Relaxed structures: TiTa2CoAl8

In TiTa2CoAl8, every Co atom was replaced by Ni or Rh. Each began in the structure of TiTa2CoAl8, and the atoms and the lattice relaxed within its symmetry.

TiTa2CoAl8 (Pmm2), relaxed in PBEsol (VASP):
{"group": "Pmm2", "cell": {"a": 3.898, "b": 3.922, "c": 11.776}, "sites": [["Al", "1a", 0, 0, 0.484], ["Al", "1b", 0, 0.5, 0.0046], ["Al", "1c", 0.5, 0, 0.0036], ["Al", "1c", 0.5, 0, 0.3323], ["Al", "1c", 0.5, 0, 0.6633], ["Al", "1d", 0.5, 0.5, 0.1891], ["Al", "1d", 0.5, 0.5, 0.4864], ["Al", "1d", 0.5, 0.5, 0.8238], ["Co", "1b", 0, 0.5, 0.3551], ["Ta", "1a", 0, 0, 0.1652], ["Ta", "1a", 0, 0, 0.8429], ["Ti", "1b", 0, 0.5, 0.6497]]}

TiTa2NiAl8 (Pmm2), relaxed in PBEsol (VASP):
{"group": "Pmm2", "cell": {"a": 3.906, "b": 3.91, "c": 11.86}, "sites": [["Al", "1a", 0, 0, 0.4864], ["Al", "1b", 0, 0.5, 0.0039], ["Al", "1c", 0.5, 0, 0.0029], ["Al", "1c", 0.5, 0, 0.3331], ["Al", "1c", 0.5, 0, 0.6647], ["Al", "1d", 0.5, 0.5, 0.1865], ["Al", "1d", 0.5, 0.5, 0.4891], ["Al", "1d", 0.5, 0.5, 0.825], ["Ni", "1b", 0, 0.5, 0.3471], ["Ta", "1a", 0, 0, 0.1641], ["Ta", "1a", 0, 0, 0.8437], ["Ti", "1b", 0, 0.5, 0.6535]]}

TiTa2RhAl8 (Pmm2), relaxed in PBEsol (VASP):
{"group": "Pmm2", "cell": {"a": 3.911, "b": 3.947, "c": 11.905}, "sites": [["Al", "1a", 0, 0, 0.4908], ["Al", "1b", 0, 0.5, 0.0018], ["Al", "1c", 0.5, 0, 0.0007], ["Al", "1c", 0.5, 0, 0.3304], ["Al", "1c", 0.5, 0, 0.665], ["Al", "1d", 0.5, 0.5, 0.184], ["Al", "1d", 0.5, 0.5, 0.4929], ["Al", "1d", 0.5, 0.5, 0.8239], ["Rh", "1b", 0, 0.5, 0.3561], ["Ta", "1a", 0, 0, 0.1589], ["Ta", "1a", 0, 0, 0.8424], ["Ti", "1b", 0, 0.5, 0.6531]]}
